Relaxed structures: LiInO2

One point defect at a time was put into strained LiInO2: Li vacancy; O vacancy; Li-on-In antisite. The perfect cell has 32 atoms. Its lattice was held, and the atoms relaxed.

A neutral Li vacancy in LiInO2 (I41/amd), under +1.2% of biaxial strain in the (001) plane, 32-atom cell, spin-polarized, relaxed in PBEsol (VASP):
31
Lattice="-4.3913 4.3913 0 4.3913 4.3913 0 0 4.3913 -9.1059" pbc="T T T"
O -2.049 8.781 -9.009
O 2.05 8.781 -9.009
O -2.195 6.585 -6.963
O 2.201 6.586 -6.965
Li 0 6.581 -6.91
In -2.216 8.781 -6.856
In 2.218 8.781 -6.857
Li 0 10.979 -6.909
O 0.001 4.393 -6.655
O 0.001 8.779 -6.709
O -2.195 8.783 -4.694
O 2.194 8.778 -4.695
Li -2.194 6.583 -4.554
Li 2.197 6.586 -4.557
In 0 8.781 -4.582
In 0 4.39 -4.533
O 0 2.195 -4.422
O -0.008 6.585 -4.418
O 0.001 8.782 -2.46
O 0.001 4.39 -2.405
In 0 2.173 -2.259
In 0 6.607 -2.258
Li -2.199 4.391 -2.21
Li 2.199 4.391 -2.206
O -2.196 6.586 -2.153
O 2.196 6.585 -2.153
O 0.001 2.34 -0.106
O 0.001 6.439 -0.108
Li 0 4.389 -0.006
In -2.195 6.585 -0.005
In 2.196 6.585 -0.005

A neutral O vacancy in LiInO2 (I41/amd), under +1.2% of biaxial strain in the (001) plane, 32-atom cell, relaxed in PBEsol (VASP):
31
Lattice="-4.3913 4.3913 0 4.3913 4.3913 0 0 4.3913 -9.1059" pbc="T T T"
In -2.196 6.587 -9.101
In 2.196 6.587 -9.101
O -2.306 8.783 -8.912
Li 0 8.783 -8.918
O 2.306 8.783 -8.912
O -2.196 6.587 -6.92
O 2.196 6.587 -6.92
In -2.274 8.783 -6.764
In 2.274 8.783 -6.764
Li 0 6.797 -6.743
O 0 8.783 -6.735
Li 0 10.768 -6.743
In 0 4.391 -4.736
O -2.141 8.783 -4.582
O 2.141 8.783 -4.582
O 0 2.173 -4.462
Li -2.196 6.587 -4.489
O 0 6.609 -4.462
Li 2.196 6.587 -4.489
In 0 8.783 -4.517
O 0 4.391 -2.556
Li -2.184 4.391 -2.444
Li 2.184 4.391 -2.444
In 0 2.24 -2.297
In 0 6.542 -2.297
O 0 8.783 -2.325
O -2.196 6.587 -2.163
O 2.196 6.587 -2.163
Li 0 8.783 -0.291
O 0 2.287 -0.126
O 0 6.496 -0.126

A neutral Li-on-In antisite in LiInO2 (I41/amd), under +1.2% of biaxial strain in the (001) plane, 32-atom cell, spin-polarized, relaxed in PBEsol (VASP):
{"group": "I-42m", "cell": {"a": 6.21, "c": 18.212}, "sites": [["In", "2b", 0, 0, 0.5], ["In", "4d", 0, 0.5, 0.25], ["In", "8i", 0.2443, 0.2443, 0.8789], ["Li", "2a", 0, 0, 0], ["Li", "4c", 0, 0.5, 0], ["Li", "4e", 0, 0, 0.2579], ["Li", "8i", 0.2419, 0.2419, 0.1115], ["O", "4e", 0, 0, 0.1136], ["O", "4e", 0, 0, 0.3802], ["O", "8h", 0, 0.5, 0.13], ["O", "8i", 0.2446, 0.2446, 0.4968], ["O", "8i", 0.2476, 0.2476, 0.7605]]}
